Relaxed structures: Sn6Ge5Si

In Sn6Ge5Si, every Si atom was replaced by C or Pb. Each began in the structure of Sn6Ge5Si, and the atoms and the lattice relaxed within its symmetry.

Sn6Ge5C (P3m1), relaxed in PBEsol (GPAW):
{"group": "P3m1", "cell": {"a": 4.143, "c": 21.104}, "sites": [["C", "1b", "1/3", "2/3", 0.1922], ["Ge", "1b", "1/3", "2/3", 0.6545], ["Ge", "1b", "1/3", "2/3", 0.8448], ["Ge", "1c", "2/3", "1/3", 0.3442], ["Ge", "1c", "2/3", "1/3", 0.6907], ["Ge", "1c", "2/3", "1/3", 0.8086], ["Sn", "1b", "1/3", "2/3", 0.2969], ["Sn", "1b", "1/3", "2/3", 0.5295], ["Sn", "1b", "1/3", "2/3", 0.9698], ["Sn", "1c", "2/3", "1/3", 0.0331], ["Sn", "1c", "2/3", "1/3", 0.1681], ["Sn", "1c", "2/3", "1/3", 0.4675]]}

Sn6Ge5Pb (P3m1), unstable to distortion according to a learned potential, relaxed in PBEsol (GPAW):
{"group": "P3m1", "cell": {"a": 4.367, "c": 21.781}, "sites": [["Ge", "1b", "1/3", "2/3", 0.6604], ["Ge", "1b", "1/3", "2/3", 0.8343], ["Ge", "1c", "2/3", "1/3", 0.3652], ["Ge", "1c", "2/3", "1/3", 0.6901], ["Ge", "1c", "2/3", "1/3", 0.8047], ["Pb", "1b", "1/3", "2/3", 0.1938], ["Sn", "1b", "1/3", "2/3", 0.3264], ["Sn", "1b", "1/3", "2/3", 0.5383], ["Sn", "1b", "1/3", "2/3", 0.9565], ["Sn", "1c", "2/3", "1/3", 0.0077], ["Sn", "1c", "2/3", "1/3", 0.1359], ["Sn", "1c", "2/3", "1/3", 0.4868]]}
